Relaxed structures: CdGeP2

In CdGeP2, every P atom was replaced by N or As. Each began in the structure of CdGeP2, and the atoms and the lattice relaxed within its symmetry.

CdGeP2 (I-42d), relaxed in r2SCAN (VASP):
{"group": "I-42d", "cell": {"a": 5.761, "c": 10.833}, "sites": [["Cd", "4a", 0, 0, 0], ["Ge", "4b", 0, 0, 0.5], ["P", "8d", 0.216, 0.75, 0.625]]}

CdGeP2 (I-42d), relaxed in SCAN0 (VASP):
{"group": "I-42d", "cell": {"a": 5.726, "c": 10.768}, "sites": [["Cd", "4a", 0, 0, 0], ["Ge", "4b", 0, 0, 0.5], ["P", "8d", 0.2152, 0.75, 0.625]]}

CdGeP2 (I-42d), relaxed in vdW-DF-C09 (SIESTA):
{"group": "I-42d", "cell": {"a": 5.765, "c": 10.941}, "sites": [["Cd", "4a", 0, 0, 0], ["Ge", "4b", 0, 0, 0.5], ["P", "8d", 0.2224, 0.75, 0.625]]}

CdGeN2 (I-42d), relaxed in r2SCAN (VASP):
{"group": "I-42d", "cell": {"a": 4.933, "c": 8.638}, "sites": [["Cd", "4a", 0, 0, 0], ["Ge", "4b", 0, 0, 0.5], ["N", "8d", 0.1806, 0.75, 0.625]]}

CdGeN2 (I-42d), relaxed in SCAN0 (VASP):
{"group": "I-42d", "cell": {"a": 4.896, "c": 8.555}, "sites": [["Cd", "4a", 0, 0, 0], ["Ge", "4b", 0, 0, 0.5], ["N", "8d", 0.1799, 0.75, 0.625]]}

CdGeN2 (I-42d), relaxed in vdW-DF-C09 (SIESTA):
{"group": "I-42d", "cell": {"a": 4.948, "c": 8.671}, "sites": [["Cd", "4a", 0, 0, 0], ["Ge", "4b", 0, 0, 0.5], ["N", "8d", 0.1876, 0.75, 0.625]]}

CdGeAs2 (I-42d), relaxed in SCAN0 (VASP):
{"group": "I-42d", "cell": {"a": 5.933, "c": 11.197}, "sites": [["As", "8d", 0.2203, 0.75, 0.625], ["Cd", "4a", 0, 0, 0], ["Ge", "4b", 0, 0, 0.5]]}

CdGeAs2 (I-42d), relaxed in vdW-DF-C09 (SIESTA):
{"group": "I-42d", "cell": {"a": 6.007, "c": 11.411}, "sites": [["As", "8d", 0.2268, 0.75, 0.625], ["Cd", "4a", 0, 0, 0], ["Ge", "4b", 0, 0, 0.5]]}

CdGeAs2 (I-42d), held on the lattice of CdGeP2, relaxed in r2SCAN (VASP):
{"group": "I-42d", "cell": {"a": 5.761, "c": 10.833}, "sites": [["As", "8d", 0.2226, 0.75, 0.625], ["Cd", "4a", 0, 0, 0], ["Ge", "4b", 0, 0, 0.5]]}

CdGeAs2 (I-42d), held on the lattice of CdGeP2, relaxed in PBEsol (GPAW):
{"group": "I-42d", "cell": {"a": 5.714, "c": 10.869}, "sites": [["As", "8d", 0.227, 0.75, 0.625], ["Cd", "4a", 0, 0, 0], ["Ge", "4b", 0, 0, 0.5]]}

CdGeAs2 (I-42d), held on the lattice of CdGeP2, relaxed in HSE06 (VASP):
{"group": "I-42d", "cell": {"a": 5.762, "c": 10.838}, "sites": [["As", "8d", 0.2221, 0.75, 0.625], ["Cd", "4a", 0, 0, 0], ["Ge", "4b", 0, 0, 0.5]]}

CdGeAs2 (I-42d), held on the lattice of CdGeP2, relaxed in SCAN0 (VASP):
{"group": "I-42d", "cell": {"a": 5.726, "c": 10.768}, "sites": [["As", "8d", 0.222, 0.75, 0.625], ["Cd", "4a", 0, 0, 0], ["Ge", "4b", 0, 0, 0.5]]}

CdGeAs2 (I-42d), held on the lattice of CdGeP2, relaxed in vdW-DF-C09 (SIESTA):
{"group": "I-42d", "cell": {"a": 5.765, "c": 10.939}, "sites": [["As", "8d", 0.2275, 0.75, 0.625], ["Cd", "4a", 0, 0, 0], ["Ge", "4b", 0, 0, 0.5]]}
